Relaxed structures: UNi4Sn

One point defect at a time was put into UNi4Sn: Ni vacancy; Sn vacancy; Ni-on-Sn antisite. The perfect cell has 24 atoms. In each cell the atoms and the lattice relaxed.

UNi4Sn (F-43m), spin-polarized, relaxed in r2SCAN (doubtful):
{"group": "F-43m", "cell": {"a": 7.004}, "sites": [["Ni", "16e", 0.1241, 0.1241, 0.6241], ["Sn", "4c", 0.25, 0.25, 0.25], ["U", "4a", 0, 0, 0]]}

A neutral Ni vacancy in UNi4Sn (F-43m), 24-atom cell, spin-polarized, relaxed in PBEsol:
{"group": "R3m", "cell": {"a": 9.799, "c": 11.927}, "sites": [["Ni", "9b", 0.0833, 0.1666, 0.7895], ["Ni", "9b", 0.1664, 0.0832, 0.4699], ["Ni", "9b", 0.173, 0.346, 0.9572], ["Ni", "18c", 0.0839, 0.4161, 0.7875], ["Sn", "3a", 0, 0, 0.261], ["Sn", "9b", 0.1685, 0.3369, 0.5808], ["U", "3a", 0, 0, 0.0044], ["U", "9b", 0.1704, 0.3408, 0.3309]]}

A neutral Sn vacancy in UNi4Sn (F-43m), 24-atom cell, spin-polarized, relaxed in PBEsol:
{"group": "P-43m", "cell": {"a": 6.863}, "sites": [["Ni", "4e", 0.1237, 0.1237, 0.8763], ["Ni", "12i", 0.1245, 0.3735, 0.6265], ["Sn", "3d", 0, 0, 0.5], ["U", "4e", 0.2809, 0.2809, 0.2809]]}

A neutral Ni-on-Sn antisite in UNi4Sn (F-43m), 24-atom cell, spin-polarized, relaxed in PBEsol:
{"group": "P-43m", "cell": {"a": 6.873}, "sites": [["Ni", "1b", 0.5, 0.5, 0.5], ["Ni", "4e", 0.1245, 0.1245, 0.8755], ["Ni", "12i", 0.1266, 0.3747, 0.6253], ["Sn", "3d", 0, 0, 0.5], ["U", "4e", 0.269, 0.269, 0.269]]}

A neutral Ni-on-Sn antisite in UNi4Sn (F-43m), 24-atom cell, spin-polarized, relaxed in r2SCAN (doubtful):
{"group": "P-43m", "cell": {"a": 6.934}, "sites": [["Ni", "1b", 0.5, 0.5, 0.5], ["Ni", "4e", 0.1247, 0.1247, 0.8753], ["Ni", "12i", 0.1265, 0.3737, 0.6263], ["Sn", "3d", 0, 0, 0.5], ["U", "4e", 0.2656, 0.2656, 0.2656]]}
